LaY4P5 (R-3m)

This crystal was built from LaY4N5 (R-3m; itself made from YN by substitution) by replacing N by P.

Structure relaxed by PBE in the program Quantum ESPRESSO. Relaxed separately: the machine-learned potential SevenNet-0, r2SCAN (our DFT code) and LDA (our DFT code).

Computing times, on virtual CPUs of a shared Intel Xeon (Granite Rapids) server
Method | k-points | One run
PBE (Quantum ESPRESSO) | 9×9×9 | not given
LDA (our DFT code) | 9×9×9 | 66 s on 1 CPU
r2SCAN (our DFT code) | 9×9×9 | 2.2 min on 1 CPU
HSEsol (our DFT code) | 5×5×5 | 2.6 min on 4 CPUs
SevenNet-0 | n/a | under 1 s on 1 CPU
One run is the wall time to compute the 10-atom cell from scratch, at fixed geometry with those k-points, plus any analysis of its bands, orbitals and charges, which differs between methods.

The density of states is a broadened average over interpolated bands, and can be 20% or more from the value at the Fermi level itself. The formation energy's elemental references include orthorhombic P.

Property | PBE | SevenNet-0 | r2SCAN | LDA
Formation energy (eV/atom) | −1.644 | −1.624 | −1.866 | −1.671
Volume per atom (Å³) | 23.70 | 23.76 | 23.90 | 22.37
Bulk modulus (GPa) | n/a | 82 | n/a | n/a
Density of states at E_F (states/eV per atom) | 0.11 | n/a | 0.07 | 0.13

It has no band gap in PBE, and the states at the Fermi level are mainly P p and Y d.

At 0 K, SevenNet-0 finds no imaginary vibration in a supercell of 40 atoms.

The crystal is trigonal (R-3m). Its primitive cell in fractional coordinates:
a, b, c = 4.061, 4.061, 16.757 Å; α, β, γ = 96.96°, 90°, 120°
P 0.2031 0.4062 0.6094
P 0.7969 0.5938 0.3906
P 0.3984 0.7969 0.1953
P 0 0 0
P 0.6016 0.2031 0.8047
Y 0.3008 0.6015 0.9023
Y 0.9024 0.8048 0.7072
Y 0.0976 0.1952 0.2928
Y 0.6992 0.3985 0.0977
La 0.5 0 0.5